Relaxed structures: Sc2TaBiN4

A uniaxial stress strained Sc2TaBiN4 along [1-100]. Positive strain is tensile. Indices refer to the conventional cell of the ordered crystal (P-6m2). The atoms and the rest of the lattice relaxed, so that the only stress is the imposed one.

Sc2TaBiN4 (P-6m2), -3% uniaxial strain along [1-100], relaxed in PBE (VASP):
{"group": "Amm2", "cell": {"a": 11.303, "b": 3.22, "c": 5.356}, "sites": [["Bi", "2a", 0, 0, 0.3316], ["N", "4c", 0.1583, 0, 0.665], ["N", "4c", 0.3852, 0, 0.3343], ["Sc", "4c", 0.2646, 0, 0.0022], ["Ta", "2b", 0.5, 0, 0.6654]]}

Sc2TaBiN4 (P-6m2), -1.5% uniaxial strain along [1-100], relaxed in PBE (VASP):
{"group": "Amm2", "cell": {"a": 11.271, "b": 3.203, "c": 5.439}, "sites": [["Bi", "2a", 0, 0, 0.3319], ["N", "4c", 0.1583, 0, 0.666], ["N", "4c", 0.3851, 0, 0.3338], ["Sc", "4c", 0.2648, 0, 0.0013], ["Ta", "2b", 0.5, 0, 0.6658]]}

Sc2TaBiN4 (P-6m2), +1.5% uniaxial strain along [1-100], relaxed in PBE (VASP):
{"group": "Amm2", "cell": {"a": 11.203, "b": 3.174, "c": 5.605}, "sites": [["Bi", "2a", 0, 0, 0.6674], ["N", "4c", 0.1579, 0, 0.3328], ["N", "4c", 0.3846, 0, 0.6666], ["Sc", "4c", 0.265, 0, 0.0011], ["Ta", "2b", 0.5, 0, 0.3315]]}

Sc2TaBiN4 (P-6m2), +3% uniaxial strain along [1-100], relaxed in PBE (VASP):
{"group": "Amm2", "cell": {"a": 11.172, "b": 3.162, "c": 5.688}, "sites": [["Bi", "2a", 0, 0, 0.6719], ["N", "4c", 0.1577, 0, 0.3324], ["N", "4c", 0.3844, 0, 0.6656], ["Sc", "4c", 0.265, 0, 0.0019], ["Ta", "2b", 0.5, 0, 0.3283]]}

Sc2TaBiN4 (P-6m2), +3% uniaxial strain along [1-100], other dimensions held, relaxed in PBE (VASP):
{"group": "Amm2", "cell": {"a": 11.238, "b": 3.188, "c": 5.688}, "sites": [["Bi", "2a", 0, 0, 0.673], ["N", "4c", 0.1586, 0, 0.3326], ["N", "4c", 0.3849, 0, 0.6653], ["Sc", "4c", 0.2649, 0, 0.0014], ["Ta", "2b", 0.5, 0, 0.3286]]}
